Tetragonal V2Ir3Al from first principles

The starting structure is a calculated one from the Alexandria database (agm005786522).

Method
Structure relaxed by r2SCAN in our DFT code. Also run on that structure: the hybrid HSE06 (our DFT code) and the hybrid HSEsol+SOC (our DFT code). Relaxed separately: PBEsol (our DFT code).

Computing times, on virtual CPUs of a shared AMD EPYC server
Method | k-points | One run
r2SCAN (our DFT code) | 13×13×4 | 35 s on 1 CPU
r2SCAN (VASP) | 13×13×4 | not given
PBEsol (our DFT code) | 13×13×4 | 24 s on 1 CPU
rMS-RPBEl (VASP) | 13×13×4 | not given
r2SCAN+SOC (our DFT code) | 13×13×4 | 74 s on 1 CPU
HSE06 (our DFT code) | 12×12×4 | 40 s on 6 CPUs
HSEsol+SOC (our DFT code) | 12×12×4 | 2.3 min on 16 CPUs
One run is the wall time to compute the 6-atom cell from scratch, at fixed geometry with those k-points, plus any analysis of its bands, orbitals and charges, which differs between methods.

HSE06 tends to make a metal's bands too wide and its moments too large, so a GGA is often nearer to measurement. HSEsol+SOC tends to make a metal's bands too wide and its moments too large, so a GGA is often nearer to measurement. HSEsol is HSE06's screened hybrid on PBEsol in place of PBE. The density of states is a broadened average over interpolated bands, and can be 20% or more from the value at the Fermi level itself.

Properties
Formation energy (eV/atom): r2SCAN gives −0.714, PBEsol gives −0.640
Volume per atom (Å³): r2SCAN gives 13.60, PBEsol gives 13.45
Bulk modulus (GPa): PBEsol gives 279
Density of states at E_F (states/eV per atom): r2SCAN gives 0.74, HSE06 gives 0.58, PBEsol gives 0.77, HSEsol+SOC gives 0.59
Shear modulus (GPa): PBEsol gives 145
Debye temperature from elasticity (K): PBEsol gives 440
Highest phonon at Γ (cm⁻¹): PBEsol gives 365

It has no band gap in r2SCAN, and the states at the Fermi level are mainly V d and Ir d. It has none in HSE06 or HSEsol+SOC either. The machine-learned potential SevenNet-0 disagrees on the shear modulus, giving 43 GPa.

Stability
At 0 K, PBEsol finds no imaginary vibration at the zone centre, though the machine-learned potential SevenNet-0 finds it unstable, with imaginary vibration in a supercell of 24 atoms (down to 31i cm⁻¹).

Structure
data_V2Ir3Al
_symmetry_space_group_name_H-M 'P4/mmm'
_symmetry_Int_Tables_number 123
_cell_length_a 2.799
_cell_length_b 2.799
_cell_length_c 10.415
_cell_angle_alpha 90
_cell_angle_beta 90
_cell_angle_gamma 90
loop_
_atom_site_label
_atom_site_fract_x
_atom_site_fract_y
_atom_site_fract_z
Al1 0 0 0.5
V1 0 0 0.1722
Ir1 0.5 0.5 0
Ir2 0.5 0.5 0.3393